Sc2CH2 (P-3m1)

This crystal was derived from Sc2CF2 (P-3m1) by replacing F by H.

Structure relaxed by r2SCAN+D3(BJ) in our DFT code. Also run on that structure: RPA@r2SCAN (VASP). Relaxed separately: the hybrid HSE06+D3(BJ) (our DFT code) and rVV10 (our DFT code).

Computing times, on virtual CPUs of a shared AMD EPYC server
Method | k-points | One run
r2SCAN+D3(BJ) (our DFT code) | 14×14×6 | 32 s on 1 CPU
r2SCAN+D3(BJ) (GPAW) | 14×14×6 | not given
rVV10 (our DFT code) | 14×14×6 | 22 s on 1 CPU
rSCAN (Quantum ESPRESSO) | 14×14×6 | not given
HLE17 (VASP) | 14×14×6 | not given
HISS (our DFT code) | 8×8×4 | 42 s on 1 CPU
HSE06+D3(BJ) (our DFT code) | 13×13×6 | 83 s on 4 CPUs
RPA@r2SCAN (VASP) | n/a | not given
One run is the wall time to compute the 5-atom cell from scratch, at fixed geometry with those k-points, plus any analysis of its bands, orbitals and charges, which differs between methods. The RPA's time for a cell covers about twenty starts of its program, on the primitive cell and several k-meshes, which count as one run.

The cell's proportions changed by 22% as it relaxed. The formation energy's elemental references include diamond-cubic C. The RPA's numerical error is about 5 meV per atom in a crystal with a clear gap and 15 in one without, or at times three times that, so it doesn't resolve smaller differences. HSE06+D3(BJ) (our DFT code): In tests on layered crystals, this functional made a layer's own lattice about 1% too small, and put the layers about 3% too close. HSE06+D3(BJ) tends to make a metal's bands too wide and its moments too large, so a GGA is often nearer to measurement. The density of states is a broadened average over interpolated bands, and can be 20% or more from the value at the Fermi level itself.

The crystal is trigonal (P-3m1). Its primitive cell in extended XYZ format, in Å:
5
Lattice="3.3491 0 0 -1.6746 2.9004 0 0 0 5.4639" pbc="T T T"
C 0 0 0
H 0 1.934 3.338
H 1.675 0.967 2.126
Sc 0 1.934 1.233
Sc 1.675 0.967 4.231

At 0 K, r2SCAN+D3(BJ) finds no imaginary vibration at the zone centre.

Property | r2SCAN+D3(BJ) | HSE06+D3(BJ) | rVV10 | RPA@r2SCAN
Formation energy (eV/atom) | −0.811 | −0.815 | −0.688 | −0.706
Volume per atom (Å³) | 10.62 | 10.32 | 10.90 | n/a
Bulk modulus (GPa) | n/a | 133 | 117 | n/a
Density of states at E_F (states/eV per atom) | 0.11 | 0.08 | 0.13 | n/a
Shear modulus (GPa) | n/a | 101 | 86 | n/a
Debye temperature from elasticity (K) | n/a | 829 | 771 | n/a

It has no band gap in r2SCAN+D3(BJ), and the states at the Fermi level are mainly Sc d. It has none in HSE06+D3(BJ) either.